Crystal record: Cd5HgS3TeSe2 (Pm)

Cd5HgS3TeSe2 was derived from Cd5HgS3Te3 (Pm; itself made from CdTe by substitution) by replacing 66.7% of the Te by Se in an ordered pattern.

We optimised the atoms and lattice with plane-wave PBE in Quantum ESPRESSO, keeping the symmetry. We then ran the hybrid HSE06 (VASP) on the result. For comparison we relaxed it with the machine-learned potential PET-OMAD-S+D3(BJ).

Computing times, on virtual CPUs of a shared server
Method | k-points | One run
PBE (Quantum ESPRESSO) | 4×6×3 | 3.3 min on 8 CPUs
mBJ (VASP) | 4×6×3 | not given
HSE06 (VASP) | 2×4×2 | not given
PET-OMAD-S+D3(BJ) | n/a | under 1 s on 1 CPU
One run is the wall time to compute the 12-atom cell from scratch, at fixed geometry with those k-points, plus any analysis of its bands, orbitals and charges, which differs between methods.

Spin-orbit coupling is left out of the properties listed below, though the crystal holds Hg and Te. The formation energy's elemental references include the S8 molecule.

The crystal is monoclinic (Pm). Its primitive cell in POSCAR format:
Cd5HgS3TeSe2
1.0
7.5218 0 0.0126
0 -4.3518 0
-0.0176 0 -10.6435
S Cd Se Te Hg
3 5 2 1 1
Direct
0.4931 0.5 0.2482
0.1735 0.5 0.588
0.3329 0 0.9162
0.0237 0 0.0135
0.6523 0 0.3211
0.8399 0.5 0.6449
0.1787 0.5 0.3453
0.3242 0 0.6728
0.003 0 0.2629
0.6565 0 0.5734
0.8365 0.5 0.912
0.4859 0.5 0.0017

At 0 K, PET-OMAD-S+D3(BJ) finds no imaginary vibration in a supercell of 24 atoms.

Property | PBE | HSE06 | PET-OMAD-S+D3(BJ)
Band gap (eV) | 0.05 | 0.92 | n/a
Formation energy (eV/atom) | −0.508 | n/a | −0.460
Volume per atom (Å³) | 29.03 | n/a | 26.47
Bulk modulus (GPa) | n/a | n/a | 57

The PBE gap is so narrow that the bands may be crossed or inverted. mBJ in the program VASP disagrees on the band gap, giving 1.23 eV.